Relaxed structures: Sc3InN4

Shear strain was applied to Sc3InN4 between [100] and [010]. The strain is the decrease of the right angle between them, in hundredths of a radian. Indices refer to the conventional cell of the ordered crystal (Pmmm). On the cubic axes of the simpler crystal in which Sc and In aren't told apart, [010] is of the type <100> and [100] is of the type <110>. Only the atoms relaxed in the strained cells.

Sc3InN4 (Pmmm), relaxed in PBE (VASP):
{"group": "Pmmm", "cell": {"a": 3.237, "b": 4.576, "c": 6.441}, "sites": [["In", "1c", 0, 0, 0.5], ["N", "1e", 0, 0.5, 0], ["N", "1g", 0, 0.5, 0.5], ["N", "2s", 0.5, 0, 0.2381], ["Sc", "1a", 0, 0, 0], ["Sc", "2t", 0.5, 0.5, 0.2483]]}

Sc3InN4 (Pmmm), +1.5% shear strain between [100] and [010], relaxed in PBE (VASP):
{"group": "P2/m", "cell": {"a": 3.237, "b": 6.441, "c": 4.576, "beta": 90.86}, "sites": [["In", "1b", 0, 0.5, 0], ["N", "1c", 0, 0, 0.5], ["N", "1f", 0, 0.5, 0.5], ["N", "2j", 0.5, 0.2381, 0], ["Sc", "1a", 0, 0, 0], ["Sc", "2l", 0.5, 0.2483, 0.5]]}

Sc3InN4 (Pmmm), +3% shear strain between [100] and [010], relaxed in PBE (VASP):
{"group": "P2/m", "cell": {"a": 3.237, "b": 6.441, "c": 4.576, "beta": 91.72}, "sites": [["In", "1b", 0, 0.5, 0], ["N", "1c", 0, 0, 0.5], ["N", "1f", 0, 0.5, 0.5], ["N", "2j", 0.5, 0.2381, 0], ["Sc", "1a", 0, 0, 0], ["Sc", "2l", 0.5, 0.2483, 0.5]]}

Sc3InN4 (Pmmm), +4.5% shear strain between [100] and [010], relaxed in PBE (VASP):
{"group": "P2/m", "cell": {"a": 3.237, "b": 6.441, "c": 4.577, "beta": 92.58}, "sites": [["In", "1b", 0, 0.5, 0], ["N", "1c", 0, 0, 0.5], ["N", "1f", 0, 0.5, 0.5], ["N", "2j", 0.5, 0.2381, 0], ["Sc", "1a", 0, 0, 0], ["Sc", "2l", 0.5, 0.2483, 0.5]]}
